Relaxed structures: VRuO4

Biaxial strain was applied to VRuO4 in the (001) plane. Positive strain is tensile. Indices refer to the conventional cell of the ordered crystal (Cmmm). On the tetragonal axes of the simpler crystal in which V and Ru aren't told apart, (001) is of the type {001}. The atoms and the rest of the lattice relaxed, so that the only stress is the imposed one.

VRuO4 (Cmmm), -1% biaxial strain in the (001) plane, relaxed in PBE (Quantum ESPRESSO):
{"group": "Cmmm", "cell": {"a": 6.513, "b": 6.607, "c": 2.826}, "sites": [["O", "4h", 0.1967, 0, 0.5], ["O", "4i", 0, 0.2867, 0], ["Ru", "2c", 0, 0.5, 0.5], ["V", "2a", 0, 0, 0]]}

VRuO4 (Cmmm), +1% biaxial strain in the (001) plane, relaxed in PBE (Quantum ESPRESSO):
{"group": "Cmmm", "cell": {"a": 6.645, "b": 6.741, "c": 2.771}, "sites": [["O", "4h", 0.1983, 0, 0.5], ["O", "4i", 0, 0.2853, 0], ["Ru", "2c", 0, 0.5, 0.5], ["V", "2a", 0, 0, 0]]}

VRuO4 (Cmmm), +2% biaxial strain in the (001) plane, relaxed in PBE (Quantum ESPRESSO):
{"group": "Cmmm", "cell": {"a": 6.711, "b": 6.807, "c": 2.749}, "sites": [["O", "4h", 0.1987, 0, 0.5], ["O", "4i", 0, 0.2851, 0], ["Ru", "2c", 0, 0.5, 0.5], ["V", "2a", 0, 0, 0]]}

VRuO4 (Cmmm), +2% biaxial strain in the (001) plane, other dimensions held, relaxed in PBE (Quantum ESPRESSO):
{"group": "Cmmm", "cell": {"a": 6.711, "b": 6.807, "c": 2.796}, "sites": [["O", "4h", 0.197, 0, 0.5], ["O", "4i", 0, 0.2864, 0], ["Ru", "2c", 0, 0.5, 0.5], ["V", "2a", 0, 0, 0]]}
